Relaxed structures: MgTiO3

In MgTiO3, a fraction x of the Mg atoms was replaced by Ge. Every composition used one cell of 10 atoms with 2 of these sites, and the atoms and the lattice relaxed.

GeTiO3 (R-3), relaxed in PBEsol (VASP):
{"group": "R-3", "cell": {"a": 4.98, "c": 19.488}, "sites": [["Ge", "6c", 0, 0, 0.3955], ["O", "18f", 0.0021, 0.3421, 0.5545], ["Ti", "6c", 0, 0, 0.1724]]}
